Relaxed structures: Mg2Pt9Sn

One point defect at a time was put into Mg2Pt9Sn: Pt vacancy (site 1 of 4); Pt vacancy (site 3 of 4). The perfect cell has 24 atoms. Its lattice was held, and the atoms relaxed.

Mg2Pt9Sn (P4/mmm), relaxed in r2SCAN (our DFT code):
{"group": "P4/mmm", "cell": {"a": 3.953, "c": 11.921}, "sites": [["Mg", "2g", 0, 0, 0.3373], ["Pt", "1c", 0.5, 0.5, 0], ["Pt", "2e", 0, 0.5, 0.5], ["Pt", "2h", 0.5, 0.5, 0.3364], ["Pt", "4i", 0, 0.5, 0.1731], ["Sn", "1a", 0, 0, 0]]}

Mg2Pt9Sn (P4/mmm), relaxed in PBEsol (our DFT code):
{"group": "P4/mmm", "cell": {"a": 3.936, "c": 11.86}, "sites": [["Mg", "2g", 0, 0, 0.3374], ["Pt", "1c", 0.5, 0.5, 0], ["Pt", "2e", 0, 0.5, 0.5], ["Pt", "2h", 0.5, 0.5, 0.3362], ["Pt", "4i", 0, 0.5, 0.173], ["Sn", "1a", 0, 0, 0]]}

Mg2Pt9Sn (P4/mmm), relaxed in optPBE-vdW (VASP):
{"group": "P4/mmm", "cell": {"a": 4.002, "c": 12.091}, "sites": [["Mg", "2g", 0, 0, 0.3373], ["Pt", "1c", 0.5, 0.5, 0], ["Pt", "2e", 0, 0.5, 0.5], ["Pt", "2h", 0.5, 0.5, 0.3369], ["Pt", "4i", 0, 0.5, 0.1743], ["Sn", "1a", 0, 0, 0]]}

A neutral Pt vacancy (site 1 of 4) in Mg2Pt9Sn (P4/mmm), 24-atom cell, relaxed in r2SCAN (our DFT code):
{"group": "I4/mmm", "cell": {"a": 5.591, "c": 23.841}, "sites": [["Mg", "8g", 0, 0.5, 0.1677], ["Pt", "2b", 0, 0, 0.5], ["Pt", "4e", 0, 0, 0.1667], ["Pt", "4e", 0, 0, 0.3316], ["Pt", "8f", 0.25, 0.25, 0.25], ["Pt", "16m", 0.248, 0.248, 0.0846], ["Sn", "4c", 0, 0.5, 0]]}

A neutral Pt vacancy (site 1 of 4) in Mg2Pt9Sn (P4/mmm), 24-atom cell, relaxed in PBEsol (our DFT code):
{"group": "I4/mmm", "cell": {"a": 5.567, "c": 23.72}, "sites": [["Mg", "8g", 0, 0.5, 0.1678], ["Pt", "2b", 0, 0, 0.5], ["Pt", "4e", 0, 0, 0.1667], ["Pt", "4e", 0, 0, 0.3318], ["Pt", "8f", 0.25, 0.25, 0.25], ["Pt", "16m", 0.2481, 0.2481, 0.0847], ["Sn", "4c", 0, 0.5, 0]]}

A neutral Pt vacancy (site 1 of 4) in Mg2Pt9Sn (P4/mmm), 24-atom cell, relaxed in optPBE-vdW (VASP):
{"group": "I4/mmm", "cell": {"a": 5.66, "c": 24.182}, "sites": [["Mg", "8g", 0, 0.5, 0.1679], ["Pt", "2b", 0, 0, 0.5], ["Pt", "4e", 0, 0, 0.167], ["Pt", "4e", 0, 0, 0.3314], ["Pt", "8f", 0.25, 0.25, 0.25], ["Pt", "16m", 0.2481, 0.2481, 0.0852], ["Sn", "4c", 0, 0.5, 0]]}

A neutral Pt vacancy (site 3 of 4) in Mg2Pt9Sn (P4/mmm), 24-atom cell, relaxed in r2SCAN (our DFT code):
{"group": "I4mm", "cell": {"a": 5.591, "c": 23.841}, "sites": [["Mg", "4b", 0, 0.5, 0.1683], ["Mg", "4b", 0, 0.5, 0.3312], ["Pt", "2a", 0, 0, 0.0018], ["Pt", "2a", 0, 0, 0.3312], ["Pt", "2a", 0, 0, 0.4961], ["Pt", "2a", 0, 0, 0.669], ["Pt", "2a", 0, 0, 0.8311], ["Pt", "8c", 0.2459, 0.2459, 0.2494], ["Pt", "8c", 0.2483, 0.2483, 0.9132], ["Pt", "8c", 0.2486, 0.2486, 0.0874], ["Sn", "4b", 0, 0.5, 0.0018]]}

A neutral Pt vacancy (site 3 of 4) in Mg2Pt9Sn (P4/mmm), 24-atom cell, relaxed in PBEsol (our DFT code):
{"group": "I4mm", "cell": {"a": 5.567, "c": 23.72}, "sites": [["Mg", "4b", 0, 0.5, 0.1683], ["Mg", "4b", 0, 0.5, 0.3312], ["Pt", "2a", 0, 0, 0.0016], ["Pt", "2a", 0, 0, 0.3313], ["Pt", "2a", 0, 0, 0.4969], ["Pt", "2a", 0, 0, 0.6688], ["Pt", "2a", 0, 0, 0.8314], ["Pt", "8c", 0.2463, 0.2463, 0.2495], ["Pt", "8c", 0.2486, 0.2486, 0.087], ["Pt", "8c", 0.2487, 0.2487, 0.9134], ["Sn", "4b", 0, 0.5, 0.0015]]}

A neutral Pt vacancy (site 3 of 4) in Mg2Pt9Sn (P4/mmm), 24-atom cell, relaxed in optPBE-vdW (VASP):
{"group": "I4mm", "cell": {"a": 5.66, "c": 24.182}, "sites": [["Mg", "4b", 0, 0.5, 0.1685], ["Mg", "4b", 0, 0.5, 0.331], ["Pt", "2a", 0, 0, 0.0019], ["Pt", "2a", 0, 0, 0.3309], ["Pt", "2a", 0, 0, 0.496], ["Pt", "2a", 0, 0, 0.6693], ["Pt", "2a", 0, 0, 0.8307], ["Pt", "8c", 0.2456, 0.2456, 0.2491], ["Pt", "8c", 0.2482, 0.2482, 0.0884], ["Pt", "8c", 0.2483, 0.2483, 0.9126], ["Sn", "4b", 0, 0.5, 0.0019]]}
